Relaxed structures: Al5N4P

One point defect at a time was put into Al5N4P: P vacancy; N interstitial. The perfect cell has 50 atoms. Its lattice was held, and the atoms relaxed.

Al5N4P (I-4m2), relaxed in r2SCAN+rVV10:
{"group": "I-4m2", "cell": {"a": 3.251, "c": 22.648}, "sites": [["Al", "2b", 0, 0, 0.5], ["Al", "4e", 0, 0, 0.09], ["Al", "4e", 0, 0, 0.3187], ["N", "4f", 0, 0.5, 0.045], ["N", "4f", 0, 0.5, 0.635], ["P", "2c", 0, 0.5, 0.25]]}

A neutral P vacancy in Al5N4P (I-4m2), 50-atom cell, relaxed in r2SCAN:
{"group": "I-4", "cell": {"a": 7.278, "c": 22.686}, "sites": [["Al", "2b", 0, 0, 0.5], ["Al", "4e", 0, 0, 0.0896], ["Al", "4e", 0, 0, 0.3183], ["Al", "8g", 0.0821, 0.3372, 0.8225], ["Al", "8g", 0.0868, 0.2909, 0.1822], ["Al", "8g", 0.0989, 0.3004, 0.4096], ["Al", "8g", 0.0999, 0.3004, 0.9996], ["Al", "8g", 0.1021, 0.2974, 0.59], ["N", "4f", 0, 0.5, 0.1375], ["N", "4f", 0, 0.5, 0.5458], ["N", "8g", 0.099, 0.8057, 0.6344], ["N", "8g", 0.0991, 0.7983, 0.4555], ["N", "8g", 0.1, 0.7989, 0.045], ["N", "8g", 0.1029, 0.8046, 0.8656], ["P", "8g", 0.1393, 0.8098, 0.2491]]}

A neutral P vacancy in Al5N4P (I-4m2), 50-atom cell, relaxed in PBEsol:
{"group": "I-4", "cell": {"a": 7.225, "c": 23.026}, "sites": [["Al", "2a", 0, 0, 0], ["Al", "4e", 0, 0, 0.1813], ["Al", "4e", 0, 0, 0.4107], ["Al", "8g", 0.0809, 0.3389, 0.3225], ["Al", "8g", 0.0847, 0.2894, 0.6822], ["Al", "8g", 0.0985, 0.3007, 0.9096], ["Al", "8g", 0.1, 0.3005, 0.4994], ["Al", "8g", 0.1023, 0.2971, 0.0903], ["N", "4f", 0, 0.5, 0.0462], ["N", "4f", 0, 0.5, 0.6378], ["N", "8g", 0.0992, 0.7982, 0.9555], ["N", "8g", 0.0998, 0.7984, 0.5449], ["N", "8g", 0.1, 0.8061, 0.1345], ["N", "8g", 0.1026, 0.8058, 0.3655], ["P", "8g", 0.1429, 0.8108, 0.7496]]}

A neutral P vacancy in Al5N4P (I-4m2), 50-atom cell, relaxed in r2SCAN+rVV10:
{"group": "I-4", "cell": {"a": 7.27, "c": 22.648}, "sites": [["Al", "2b", 0, 0, 0.5], ["Al", "4e", 0, 0, 0.0896], ["Al", "4e", 0, 0, 0.3184], ["Al", "8g", 0.082, 0.3372, 0.8225], ["Al", "8g", 0.0866, 0.2908, 0.1823], ["Al", "8g", 0.0989, 0.3005, 0.4096], ["Al", "8g", 0.0999, 0.3004, 0.9995], ["Al", "8g", 0.1021, 0.2973, 0.59], ["N", "4f", 0, 0.5, 0.1375], ["N", "4f", 0, 0.5, 0.5458], ["N", "8g", 0.0991, 0.7982, 0.4555], ["N", "8g", 0.0991, 0.8056, 0.6344], ["N", "8g", 0.0999, 0.7988, 0.045], ["N", "8g", 0.1029, 0.8045, 0.8656], ["P", "8g", 0.1395, 0.81, 0.2492]]}

A neutral N interstitial in Al5N4P (I-4m2), 50-atom cell, relaxed in r2SCAN:
51
Lattice="-3.2548 -6.5095 0 6.5095 -3.2548 0 -1.6274 4.8821 11.343" pbc="T T T"
Al -1.584 -4.885 0.015
Al 1.652 -4.865 0.005
N 3.291 -4.851 0.944
N 0.026 -1.632 0.943
N 3.287 -8.15 0.968
N 0.031 -4.873 1.048
N 3.306 -1.644 0.967
Al 3.282 -6.479 1.935
Al 0.054 -6.551 2.001
Al 3.311 -3.252 1.995
Al 0.049 -3.198 2.024
Al 0.015 -0.043 1.983
N -1.639 -3.136 2.933
N 1.643 -0.125 2.928
N 1.706 -6.505 2.956
N 4.921 -3.288 3.041
N 1.714 -3.223 2.999
Al -1.701 -4.886 3.659
Al 5.224 -1.617 3.935
Al 1.544 -4.877 3.954
Al -1.665 -1.631 4.115
Al 1.799 -1.641 4.087
N -0.127 -4.874 4.523
P 0.087 -1.69 5.629
P 3.629 -1.547 5.604
P 3.058 -4.885 5.665
P 0.447 1.626 5.904
P -0.617 -4.908 6.061
Al 3.295 -3.212 7.192
Al -3.232 -3.185 7.332
Al 0.052 -0.1 7.309
Al 0.002 -3.171 7.366
Al 3.283 -0.109 7.363
N 1.677 -3.236 8.29
N -1.603 -0.01 8.273
N 4.915 0.002 8.338
N -1.625 -3.186 8.384
N 1.653 -0.078 8.38
Al 1.667 -4.862 9.324
Al -1.586 1.611 9.319
Al 1.642 1.621 9.319
Al 1.664 -1.661 9.382
Al -1.61 -1.59 9.365
N 3.306 -1.65 10.333
N -3.227 -1.608 10.343
N 0.022 1.622 10.317
N 3.287 1.633 10.288
N 0.021 -1.619 10.355
Al 0.03 -3.264 11.317
Al 3.291 0 11.301
Al 0.037 3.255 11.325

A neutral N interstitial in Al5N4P (I-4m2), 50-atom cell, relaxed in PBEsol:
51
Lattice="-3.2309 -6.4619 0 6.4619 -3.2309 0 -1.6155 4.8464 11.5129" pbc="T T T"
Al -1.571 -4.849 0.02
Al 1.639 -4.827 0.002
N 3.263 -8.092 0.999
N 3.27 -4.809 0.959
N 0.026 -1.625 0.956
N 3.282 -1.633 0.986
N 0.035 -4.836 1.07
Al 0.057 -6.504 2.032
Al 3.26 -6.422 1.958
Al 3.292 -3.227 2.032
Al 0.014 -0.053 2.006
Al 0.053 -3.174 2.058
N 1.701 -6.461 3.011
N -1.629 -3.116 2.986
N 1.627 -0.118 2.977
N 4.895 -3.261 3.098
N 1.705 -3.199 3.053
Al -1.668 -4.85 3.727
Al 1.545 -4.841 4.025
Al 5.156 -1.604 4.01
Al -1.65 -1.62 4.19
Al 1.8 -1.624 4.152
N -0.12 -4.846 4.624
P 0.102 -1.696 5.706
P 3.614 -1.518 5.696
P 3.031 -4.836 5.756
P 0.401 1.612 5.956
P -0.638 -4.881 6.157
Al 3.268 -3.178 7.304
Al -3.213 -3.16 7.428
Al 0.047 -0.109 7.403
Al 0.005 -3.149 7.474
Al 3.259 -0.111 7.481
N 1.667 -3.213 8.41
N -1.593 -0.011 8.386
N -1.617 -3.169 8.492
N 1.633 -0.07 8.492
N 4.881 0.004 8.458
Al -1.576 1.596 9.449
Al 1.627 1.611 9.447
Al 1.66 -4.825 9.457
Al -1.597 -1.579 9.493
Al 1.648 -1.648 9.512
N 3.264 1.623 10.439
N -3.201 -1.596 10.5
N 0.021 -1.608 10.51
N 3.279 -1.64 10.487
N 0.021 1.61 10.469
Al 0.032 -3.241 11.487
Al 3.268 0.001 11.462
Al 0.04 3.229 11.491

A neutral N interstitial in Al5N4P (I-4m2), 50-atom cell, relaxed in r2SCAN+rVV10:
51
Lattice="-3.2514 -6.5029 0 6.5029 -3.2514 0 -1.6257 4.8772 11.3238" pbc="T T T"
Al -1.582 -4.88 0.016
Al 1.649 -4.859 0.006
N 3.288 -4.845 0.941
N 0.026 -1.631 0.941
N 3.283 -8.143 0.967
N 0.031 -4.868 1.048
N 3.303 -1.642 0.965
Al 3.279 -6.471 1.929
Al 0.054 -6.545 1.999
Al 0.049 -3.195 2.022
Al 3.309 -3.248 1.991
Al 0.015 -0.045 1.978
N -1.639 -3.133 2.927
N 1.64 -0.125 2.922
N 1.705 -6.499 2.95
N 4.917 -3.284 3.036
N 1.714 -3.219 2.993
Al -1.698 -4.882 3.65
Al 1.546 -4.872 3.945
Al 5.219 -1.616 3.93
Al -1.664 -1.629 4.109
Al 1.798 -1.639 4.08
N -0.125 -4.869 4.512
P 0.088 -1.69 5.619
P 3.627 -1.543 5.594
P 3.052 -4.879 5.658
P 0.443 1.624 5.889
P -0.617 -4.904 6.048
Al 3.29 -3.207 7.182
Al -3.229 -3.182 7.321
Al 0.051 -0.101 7.297
Al 0.002 -3.169 7.355
Al 3.279 -0.109 7.352
N 1.675 -3.232 8.278
N -1.602 -0.01 8.259
N 4.91 0.002 8.325
N -1.624 -3.184 8.371
N 1.65 -0.077 8.367
Al 1.666 -4.857 9.309
Al -1.608 -1.588 9.349
Al -1.585 1.609 9.304
Al 1.64 1.619 9.304
Al 1.661 -1.659 9.368
N -3.223 -1.607 10.327
N 0.021 -1.617 10.338
N 3.302 -1.649 10.317
N 0.022 1.62 10.301
N 3.283 1.632 10.271
Al 0.03 -3.261 11.298
Al 3.288 0 11.28
Al 0.037 3.252 11.306
